Relaxed structures: GeSSe

In GeSSe, every Ge atom was replaced by Ti, Zr, Mo or Hf. Each began in the structure of GeSSe, and the atoms and the lattice relaxed within its symmetry.

TiSSe (P3m1), relaxed in rev-vdW-DF2 (VASP):
{"group": "P3m1", "cell": {"a": 3.45, "c": 5.874}, "sites": [["S", "1b", "1/3", "2/3", 0.2452], ["Se", "1a", 0, 0, 0.7394], ["Ti", "1c", "2/3", "1/3", 0.0154]]}

MoSSe (P3m1), unstable to distortion according to a learned potential, relaxed in rev-vdW-DF2 (VASP):
{"group": "P3m1", "cell": {"a": 3.224, "c": 6.317}, "sites": [["Mo", "1c", "2/3", "1/3", 0.0123], ["S", "1b", "1/3", "2/3", 0.2564], ["Se", "1a", 0, 0, 0.7313]]}

MoSSe (P3m1), held on the lattice of GeSSe, relaxed in rev-vdW-DF2 (VASP):
{"group": "P3m1", "cell": {"a": 3.526, "c": 5.956}, "sites": [["Mo", "1c", "2/3", "1/3", 0.0137], ["S", "1b", "1/3", "2/3", 0.2459], ["Se", "1a", 0, 0, 0.7404]]}
